Monoclinic Ti2MoWS8 from first principles

This crystal was derived from TiMoS4 (R3m; itself made from MoS2 by substitution) by replacing 50% of the Mo by W in an ordered pattern.

How was it computed?
VASP relaxed the cell in r2SCAN+D3(BJ), with PBE PAW potentials (S, Ti_sv, Mo_sv, W_sv), a 450 eV cutoff, Gaussian smearing of 0.1 eV.

Computing times, on virtual CPUs of a shared Intel Xeon server
Method | k-points | One run
r2SCAN+D3(BJ) (VASP) | 10×6×3 | not given
r2SCAN+D3(BJ) (GPAW) | 10×6×3 | 5.9 min on 8 CPUs
r2SCAN+rVV10 (VASP) | 10×6×3 | not given
One run is the wall time to compute the 12-atom cell from scratch, at fixed geometry with those k-points, plus any analysis of its bands, orbitals and charges, which differs between methods.

The formation energy's elemental references include the S8 molecule. The density of states is a broadened average over interpolated bands, and can be 20% or more from the value at the Fermi level itself. The k-mesh alone can make changes of about 3% in the density of states, so its trend here is hardly resolved.

What does the calculation predict?
Method | Formation energy (eV/atom) | Volume per atom (Å³) | Density of states within 0.4 eV of E_F (states/eV per atom)
r2SCAN+D3(BJ) | −1.200 | 18.33 | 0.28

It has no band gap in r2SCAN+D3(BJ), and the states at the Fermi level are mainly Ti d. The tight-binding model GFN1-xTB disagrees on the density of states within 0.4 eV of E_F, giving 0.55 states/eV per atom.

Where are the atoms?
The crystal is monoclinic (Pm). Its primitive cell in fractional coordinates:
a, b, c = 3.243, 5.62, 12.217 Å; α, β, γ = 98.83°, 90°, 90°
S 0 0.2921 0.8756
S 0.5 0.7921 0.8756
S 0.5 0.8758 0.1265
S 0 0.3758 0.1265
S 0 0.7915 0.3729
S 0.5 0.2896 0.3727
S 0 0.876 0.6261
S 0.5 0.3743 0.6263
Ti 0 0.0008 0.0013
Ti 0.5 0.5009 0.0014
W 0.5 0.0009 0.4996
Mo 0 0.4983 0.4995